Relaxed structures: In5AlP6

Biaxial strain was applied to In5AlP6 in the (001) plane. Positive strain is tensile. Indices refer to the conventional cell of the ordered crystal (Pm). On the cubic axes of the simpler crystal in which Al and In aren't told apart, (001) is of the type {111}. The atoms and the rest of the lattice relaxed, so that the only stress is the imposed one.

In5AlP6 (Pm), -0.5% biaxial strain in the (001) plane, relaxed in PBE (VASP):
{"group": "Pm", "cell": {"a": 7.163, "b": 4.138, "c": 10.211, "beta": 90.0}, "sites": [["Al", "1b", 0.8338, 0.5, 0.6667], ["In", "1a", 0.3336, 0, 0.6667], ["In", "1a", 0.6697, 0, 0.3415], ["In", "1a", 0.9966, 0, 0.9929], ["In", "1b", 0.1631, 0.5, 0.3336], ["In", "1b", 0.5037, 0.5, 0.0015], ["P", "1a", 0.3347, 0, 0.9173], ["P", "1a", 0.6829, 0, 0.5943], ["P", "1a", 0.9975, 0, 0.2443], ["P", "1b", 0.1504, 0.5, 0.5863], ["P", "1b", 0.5017, 0.5, 0.2539], ["P", "1b", 0.8322, 0.5, 0.9009]]}

In5AlP6 (Pm), +0.5% biaxial strain in the (001) plane, relaxed in PBE (VASP):
{"group": "Pm", "cell": {"a": 7.235, "b": 4.179, "c": 10.155, "beta": 90.0}, "sites": [["Al", "1b", 0.1661, 0.5, 0.3337], ["In", "1a", 0.0032, 0, 0.0079], ["In", "1a", 0.3303, 0, 0.6596], ["In", "1a", 0.6665, 0, 0.3341], ["In", "1b", 0.4966, 0.5, 0.9994], ["In", "1b", 0.8368, 0.5, 0.6672], ["P", "1a", 0.0023, 0, 0.7548], ["P", "1a", 0.3172, 0, 0.4051], ["P", "1a", 0.6654, 0, 0.0819], ["P", "1b", 0.1677, 0.5, 0.0981], ["P", "1b", 0.4984, 0.5, 0.7453], ["P", "1b", 0.8496, 0.5, 0.4128]]}

In5AlP6 (Pm), +1% biaxial strain in the (001) plane, relaxed in PBE (VASP):
{"group": "Pm", "cell": {"a": 7.271, "b": 4.2, "c": 10.129, "beta": 90.0}, "sites": [["Al", "1b", 0.834, 0.5, 0.3339], ["In", "1a", 0.3335, 0, 0.3345], ["In", "1a", 0.6697, 0, 0.6601], ["In", "1a", 0.9968, 0, 0.0082], ["In", "1b", 0.1632, 0.5, 0.6676], ["In", "1b", 0.5033, 0.5, 0.9999], ["P", "1a", 0.3346, 0, 0.0815], ["P", "1a", 0.6828, 0, 0.4048], ["P", "1a", 0.9978, 0, 0.7544], ["P", "1b", 0.1504, 0.5, 0.4124], ["P", "1b", 0.5016, 0.5, 0.745], ["P", "1b", 0.8323, 0.5, 0.0977]]}

In5AlP6 (Pm), +1% biaxial strain in the (001) plane, other dimensions held, relaxed in PBE (VASP):
{"group": "Pm", "cell": {"a": 7.271, "b": 4.2, "c": 10.183, "beta": 90.0}, "sites": [["Al", "1b", 0.834, 0.5, 0.3336], ["In", "1a", 0.3334, 0, 0.3341], ["In", "1a", 0.6697, 0, 0.6598], ["In", "1a", 0.9968, 0, 0.0079], ["In", "1b", 0.1632, 0.5, 0.6673], ["In", "1b", 0.5033, 0.5, 0.9997], ["P", "1a", 0.3346, 0, 0.0818], ["P", "1a", 0.6828, 0, 0.4051], ["P", "1a", 0.9978, 0, 0.7546], ["P", "1b", 0.1504, 0.5, 0.4127], ["P", "1b", 0.5016, 0.5, 0.7453], ["P", "1b", 0.8323, 0.5, 0.0979]]}
